Relaxed structures: Au3Cu

One point defect at a time was put into Au3Cu: Cu vacancy; Au vacancy. The perfect cell has 32 atoms. Its lattice was held, and the atoms relaxed.

A neutral Cu vacancy in Au3Cu (Pm-3m), 32-atom cell, relaxed in r2SCAN (VASP):
{"group": "Pm-3m", "cell": {"a": 8.027}, "sites": [["Au", "12i", 0, 0.2487, 0.2487], ["Au", "12j", 0.2496, 0.2496, 0.5], ["Cu", "1b", 0.5, 0.5, 0.5], ["Cu", "3c", 0, 0.5, 0.5], ["Cu", "3d", 0, 0, 0.5]]}

A neutral Cu vacancy in Au3Cu (Pm-3m), 32-atom cell, relaxed in PBEsol (VASP):
{"group": "Pm-3m", "cell": {"a": 7.946}, "sites": [["Au", "12i", 0, 0.2486, 0.2486], ["Au", "12j", 0.2496, 0.2496, 0.5], ["Cu", "1b", 0.5, 0.5, 0.5], ["Cu", "3c", 0, 0.5, 0.5], ["Cu", "3d", 0, 0, 0.5]]}

A neutral Au vacancy in Au3Cu (Pm-3m), 32-atom cell, relaxed in r2SCAN (VASP):
{"group": "P4/mmm", "cell": {"a": 8.027, "c": 8.027}, "sites": [["Au", "1b", 0, 0, 0.5], ["Au", "1c", 0.5, 0.5, 0], ["Au", "1d", 0.5, 0.5, 0.5], ["Au", "2e", 0, 0.5, 0.5], ["Au", "2f", 0, 0.5, 0], ["Au", "8s", 0, 0.2439, 0.2397], ["Au", "8t", 0.2483, 0.5, 0.2515], ["Cu", "4j", 0.2502, 0.2502, 0], ["Cu", "4k", 0.2478, 0.2478, 0.5]]}

A neutral Au vacancy in Au3Cu (Pm-3m), 32-atom cell, relaxed in PBEsol (VASP):
{"group": "P4/mmm", "cell": {"a": 7.946, "c": 7.946}, "sites": [["Au", "1b", 0, 0, 0.5], ["Au", "1c", 0.5, 0.5, 0], ["Au", "1d", 0.5, 0.5, 0.5], ["Au", "2e", 0, 0.5, 0.5], ["Au", "2f", 0, 0.5, 0], ["Au", "8s", 0, 0.2444, 0.2408], ["Au", "8t", 0.2484, 0.5, 0.2511], ["Cu", "4j", 0.2497, 0.2497, 0], ["Cu", "4k", 0.2477, 0.2477, 0.5]]}
